Relaxed structures: NbReS4

In NbReS4, one Nb atom in 6 was replaced by V, Ta or Bi. All runs used one cell of 36 atoms, in which the atoms and the lattice relaxed.

NbReS4 (P-1), relaxed in rVV10:
{"group": "P-1", "cell": {"a": 6.392, "b": 6.654, "c": 6.684, "alpha": 119.42, "beta": 90.53, "gamma": 105.43}, "sites": [["Nb", "2i", 0.4968, 0.5497, 0.2701], ["Re", "2i", 0.4953, 0.0149, 0.7136], ["S", "2i", 0.2128, 0.7488, 0.3806], ["S", "2i", 0.2399, 0.2427, 0.8759], ["S", "2i", 0.2541, 0.2375, 0.3666], ["S", "2i", 0.2904, 0.767, 0.8824]]}

NbReS4 (P-1), relaxed in HSE06+D3(BJ):
{"group": "P-1", "cell": {"a": 6.174, "b": 6.466, "c": 6.492, "alpha": 119.26, "beta": 90.69, "gamma": 105.63}, "sites": [["Nb", "2i", 0.4944, 0.548, 0.2694], ["Re", "2i", 0.4959, 0.0154, 0.7121], ["S", "2i", 0.206, 0.7441, 0.3786], ["S", "2i", 0.2345, 0.2391, 0.8714], ["S", "2i", 0.2487, 0.2334, 0.3634], ["S", "2i", 0.2873, 0.7653, 0.8806]]}

V substituting for Nb in NbReS4 (P-1), 1 in 6, relaxed in r2SCAN+D3(BJ) (doubtful: the cells may differ in a second way, such as a distortion that only some of them made, so their differences needn't come from the stated change):
36
Lattice="4.831 -1.1 6.0375 -4.9669 4.622 6.1146 -5.041 -6.7677 5.9397" pbc="T T T"
Re -1.736 1.175 3.021
S 0.023 -0.052 4.235
S -1.64 -2.862 4.45
S -3.269 -0.039 4.508
S -1.802 -4.885 7.306
S 1.621 0.775 7.363
S -4.988 0.855 7.365
S -5.014 -5.008 7.484
S -0.185 -2.052 7.488
S -1.821 0.782 7.596
S -3.431 3.734 7.622
S -3.375 -2.057 7.76
S 3.177 -2.08 7.801
V -3.107 -5.762 8.956
Re -0.421 -5.721 9.005
Nb -5.222 -3.267 9.048
Re -1.581 -3.276 8.994
Nb 1.223 -3.155 9.029
Nb 0.078 0.001 9.041
Nb -6.409 -0.093 9.068
Re -3.63 -0.004 9.094
Re -4.798 2.445 9.082
Nb -2.031 2.603 9.149
S -8.376 -1.174 10.29
S -1.803 -1.201 10.308
S -1.841 -6.833 10.508
S -3.342 -4.084 10.483
S -5.002 -1.212 10.609
S -0.112 1.739 10.639
S -0.188 -4.116 10.718
S -6.78 -4.018 10.721
S -3.434 1.589 10.815
S -1.88 -3.213 13.59
S -3.539 -0.374 13.656
S -5.117 -3.153 13.784
Re -3.431 -4.429 15.065

V substituting for Nb in NbReS4 (P-1), 1 in 6, relaxed in rVV10 (doubtful: the cells may differ in a second way, such as a distortion that only some of them made, so their differences needn't come from the stated change):
36
Lattice="4.8904 -1.1198 6.0614 -5.045 4.6785 6.1476 -5.1195 -6.8623 5.9813" pbc="T T T"
Re -1.77 1.181 3.037
S 0.017 -0.057 4.27
S -1.67 -2.905 4.494
S -3.322 -0.05 4.55
S -1.845 -4.961 7.331
S 1.62 0.777 7.38
S -5.074 0.851 7.388
S -5.102 -5.081 7.518
S -0.2 -2.088 7.508
S -1.853 0.785 7.619
S -3.494 3.775 7.644
S -3.437 -2.092 7.787
S 3.2 -2.121 7.819
V -3.164 -5.846 9.014
Re -1.624 -3.324 9.043
Re -0.432 -5.805 9.055
Nb -5.307 -3.31 9.098
Nb 1.221 -3.208 9.067
Nb -6.512 -0.095 9.125
Re -3.684 -0.009 9.144
Nb 0.066 -0.011 9.09
Re -4.887 2.47 9.13
Nb -2.067 2.634 9.191
S -8.497 -1.192 10.371
S -1.838 -1.222 10.38
S -1.873 -6.938 10.586
S -3.408 -4.146 10.56
S -5.084 -1.231 10.684
S -0.12 1.754 10.706
S -0.201 -4.175 10.792
S -6.876 -4.08 10.805
S -3.488 1.613 10.889
S -1.924 -3.264 13.645
S -3.605 -0.391 13.709
S -5.208 -3.209 13.847
Re -3.49 -4.492 15.149

V substituting for Nb in NbReS4 (P-1), 1 in 6, relaxed in HSE06+D3(BJ) (doubtful: the cells may differ in a second way, such as a distortion that only some of them made, so their differences needn't come from the stated change):
36
Lattice="4.7564 -1.0839 5.8439 -4.8988 4.5579 5.9261 -4.97 -6.669 5.7545" pbc="T T T"
Re -1.716 1.165 2.934
S 0.035 -0.044 4.134
S -1.618 -2.818 4.357
S -3.219 -0.036 4.422
S -1.796 -4.816 7.027
S -4.932 0.845 7.084
S 1.586 0.758 7.076
S -4.94 -4.936 7.209
S -0.187 -2.02 7.209
S -1.801 0.771 7.305
S -3.384 3.688 7.345
S -3.333 -2.026 7.48
S 3.126 -2.048 7.522
V -3.063 -5.676 8.678
Re -0.426 -5.637 8.714
Re -1.563 -3.232 8.714
Nb -5.145 -3.222 8.772
Nb 1.205 -3.106 8.753
Nb -6.326 -0.098 8.776
Re -3.585 0 8.807
Nb 0.075 0 8.751
Re -4.733 2.407 8.805
Nb -2.002 2.558 8.861
S -8.266 -1.155 10.003
S -1.78 -1.18 10.018
S -1.827 -6.727 10.218
S -3.301 -4.02 10.207
S -4.937 -1.188 10.325
S -0.12 1.716 10.347
S -0.185 -4.058 10.431
S -6.683 -3.944 10.441
S -3.378 1.569 10.53
S -1.862 -3.163 13.111
S -3.499 -0.367 13.183
S -5.052 -3.106 13.309
Re -3.391 -4.365 14.586

Ta substituting for Nb in NbReS4 (P-1), 1 in 6, relaxed in r2SCAN+D3(BJ) (doubtful: the cells may differ in a second way, such as a distortion that only some of them made, so their differences needn't come from the stated change):
36
Lattice="4.8694 -1.1097 6.0549 -5.0184 4.6338 6.1363 -5.0671 -6.7542 5.9591" pbc="T T T"
Re -1.914 1.097 3.067
S -0.072 -0.109 4.269
S -1.704 -2.881 4.553
S -3.302 -0.097 4.573
S -1.723 -4.933 7.312
S -4.967 0.801 7.384
S 1.586 0.831 7.393
S -5.152 -4.913 7.539
S -0.18 -2.133 7.571
S -1.759 0.728 7.556
S -3.488 3.621 7.691
S 3.184 -2.093 7.812
S -3.402 -2.049 7.818
Ta -3.253 -5.701 9
Re -0.204 -5.59 8.994
Re -1.713 -3.34 9.073
Nb 1.283 -3.254 9.098
Nb -5.38 -3.09 9.09
Nb 0.155 -0.137 9.063
Nb -6.506 0.031 9.057
Re -3.472 0.112 9.075
Nb -1.979 2.464 9.145
Re -5 2.361 9.159
S -1.812 -1.188 10.343
S -8.401 -1.138 10.343
S -1.744 -6.837 10.453
S -3.458 -3.964 10.58
S -5.04 -1.095 10.57
S -0.059 1.683 10.612
S -6.804 -4.064 10.761
S -0.241 -4.039 10.776
S -3.5 1.686 10.841
S -1.918 -3.128 13.578
S -3.515 -0.338 13.593
S -5.134 -3.118 13.877
Re -3.303 -4.329 15.084

Ta substituting for Nb in NbReS4 (P-1), 1 in 6, relaxed in rVV10 (doubtful: the cells may differ in a second way, such as a distortion that only some of them made, so their differences needn't come from the stated change):
36
Lattice="4.9276 -1.1268 6.0802 -5.0899 4.6912 6.1686 -5.1432 -6.8515 5.9976" pbc="T T T"
Re -1.933 1.112 3.084
S -0.07 -0.109 4.309
S -1.732 -2.919 4.596
S -3.346 -0.098 4.615
S -1.765 -5.005 7.336
S -5.051 0.802 7.408
S 1.594 0.829 7.41
S -5.225 -4.988 7.567
S -0.186 -2.164 7.59
S -1.792 0.731 7.577
S -3.539 3.662 7.712
S -3.459 -2.086 7.844
S 3.218 -2.126 7.833
Re -0.221 -5.677 9.041
Ta -3.305 -5.788 9.058
Re -1.737 -3.379 9.122
Nb 1.295 -3.3 9.141
Nb -5.462 -3.141 9.136
Nb 0.145 -0.143 9.11
Nb -6.606 0.023 9.11
Re -3.53 0.1 9.122
Re -5.072 2.389 9.21
Nb -2.016 2.488 9.186
S -8.524 -1.162 10.418
S -1.844 -1.208 10.416
S -1.781 -6.94 10.529
S -5.122 -1.121 10.644
S -3.513 -4.023 10.653
S -0.076 1.699 10.681
S -6.903 -4.117 10.839
S -0.245 -4.096 10.848
S -3.548 1.701 10.915
S -1.964 -3.183 13.632
S -3.578 -0.357 13.648
S -5.227 -3.174 13.933
Re -3.377 -4.399 15.162

Ta substituting for Nb in NbReS4 (P-1), 1 in 6, relaxed in HSE06+D3(BJ) (doubtful: the cells may differ in a second way, such as a distortion that only some of them made, so their differences needn't come from the stated change):
36
Lattice="4.7963 -1.0923 5.8651 -4.9469 4.5688 5.9485 -4.9956 -6.657 5.7743" pbc="T T T"
Re -1.89 1.084 2.969
S -0.078 -0.112 4.168
S -1.68 -2.848 4.456
S -3.258 -0.096 4.48
S -1.7 -4.865 7.024
S -4.909 0.781 7.106
S 1.547 0.822 7.112
S -5.088 -4.841 7.249
S -0.183 -2.092 7.283
S -1.739 0.725 7.282
S -3.44 3.564 7.402
S 3.133 -2.063 7.528
S -3.358 -2.017 7.541
Ta -3.214 -5.62 8.703
Re -0.207 -5.506 8.719
Re -1.676 -3.291 8.785
Nb 1.263 -3.198 8.819
Nb -5.302 -3.047 8.81
Nb 0.148 -0.134 8.781
Nb -6.418 0.023 8.777
Re -3.429 0.114 8.799
Re -4.925 2.325 8.872
Nb -1.945 2.432 8.876
S -1.785 -1.171 10.06
S -8.281 -1.12 10.068
S -1.719 -6.738 10.18
S -3.405 -3.902 10.291
S -4.966 -1.083 10.291
S -0.06 1.662 10.339
S -6.697 -4.006 10.479
S -0.228 -3.973 10.495
S -3.447 1.669 10.56
S -1.897 -3.077 13.113
S -3.474 -0.316 13.126
S -5.063 -3.066 13.416
Re -3.261 -4.269 14.621

Bi substituting for Nb in NbReS4 (P-1), 1 in 6, relaxed in r2SCAN+D3(BJ):
36
Lattice="4.9584 -1.0824 6.0168 -5.0691 4.6893 6.0945 -5.1948 -6.8861 5.8927" pbc="T T T"
Re -2.011 1.109 3.023
S -0.332 -0.252 4.351
S -1.749 -2.98 4.508
S -3.39 -0.103 4.534
S -5.041 0.746 7.327
S 1.589 0.936 7.332
S -5.472 -4.955 7.36
S -1.741 -4.929 7.441
S -0.115 -2.089 7.474
S -1.785 0.687 7.531
S -3.533 3.441 7.51
S 3.236 -2.095 7.741
S -3.436 -2.091 7.778
Nb -5.493 -3.18 8.934
Bi -3.643 -6.037 8.985
Re -0.154 -5.642 8.962
Re -1.528 -3.235 9
Nb 1.299 -3.218 9.035
Nb 0.181 -0.057 9.01
Nb -6.573 -0.016 9.009
Re -3.539 0.089 9.023
Re -5.095 2.333 9.072
Nb -1.998 2.487 9.053
S -1.637 -6.98 10.33
S -8.477 -1.202 10.263
S -1.786 -1.12 10.275
S -3.411 -3.859 10.381
S -5.09 -1.144 10.488
S -0.019 1.76 10.526
S -6.919 -4.171 10.614
S -0.161 -4.076 10.721
S -3.545 1.718 10.738
S -1.99 -3.113 13.485
S -3.537 -0.279 13.521
S -5.227 -3.143 13.778
Re -3.376 -4.365 14.956

Bi substituting for Nb in NbReS4 (P-1), 1 in 6, relaxed in rVV10:
36
Lattice="5.0381 -1.095 6.0382 -5.1408 4.7685 6.1125 -5.2655 -6.9858 5.8996" pbc="T T T"
Re -2.043 1.12 3.035
S -0.361 -0.269 4.411
S -1.783 -3.03 4.533
S -3.449 -0.11 4.558
S -5.109 0.773 7.324
S 1.627 0.956 7.332
S -5.535 -5.012 7.364
S -1.753 -4.994 7.426
S -0.109 -2.108 7.482
S -1.797 0.702 7.54
S -3.567 3.507 7.52
S 3.298 -2.118 7.745
S -3.487 -2.114 7.772
Nb -5.566 -3.223 8.938
Re -0.152 -5.726 8.97
Re -1.55 -3.282 9.011
Nb 1.329 -3.262 9.046
Nb -6.648 -0.014 9.035
Nb 0.195 -0.033 9.042
Re -3.591 0.094 9.045
Bi -3.69 -6.122 9.075
Re -5.171 2.379 9.102
Nb -2.03 2.539 9.068
S -8.592 -1.208 10.291
S -1.8 -1.127 10.308
S -1.62 -7.112 10.381
S -3.464 -3.867 10.436
S -5.162 -1.148 10.54
S -7.01 -4.225 10.647
S -0.008 1.793 10.576
S -0.155 -4.133 10.753
S -3.588 1.753 10.785
S -2.005 -3.133 13.503
S -3.571 -0.272 13.541
S -5.297 -3.184 13.786
Re -3.414 -4.417 14.986

Bi substituting for Nb in NbReS4 (P-1), 1 in 6, relaxed in HSE06+D3(BJ):
36
Lattice="4.8831 -1.0658 5.8204 -4.9948 4.6176 5.8978 -5.1207 -6.7843 5.7035" pbc="T T T"
Re -1.979 1.095 2.918
S -0.337 -0.252 4.245
S -1.723 -2.939 4.415
S -3.339 -0.104 4.431
S -4.981 0.729 7.039
S 1.555 0.917 7.036
S -5.386 -4.882 7.076
S -1.737 -4.869 7.159
S -0.109 -2.06 7.176
S -1.767 0.672 7.242
S -3.483 3.396 7.217
S 3.19 -2.061 7.443
S -3.387 -2.062 7.497
Bi -3.593 -5.944 8.711
Re -0.152 -5.557 8.669
Re -1.505 -3.189 8.706
Nb 1.284 -3.169 8.74
Nb -5.413 -3.129 8.654
Nb 0.171 -0.067 8.709
Nb -6.491 -0.02 8.715
Re -3.504 0.087 8.739
Re -5.021 2.297 8.776
Nb -1.97 2.45 8.761
S -1.608 -6.88 10.039
S -8.352 -1.19 9.976
S -1.76 -1.099 9.981
S -3.36 -3.789 10.092
S -5.022 -1.128 10.209
S -0.023 1.729 10.231
S -6.811 -4.112 10.326
S -0.149 -4.009 10.423
S -3.488 1.701 10.444
S -1.965 -3.068 12.999
S -3.484 -0.271 13.025
S -5.156 -3.098 13.299
Re -3.33 -4.31 14.473
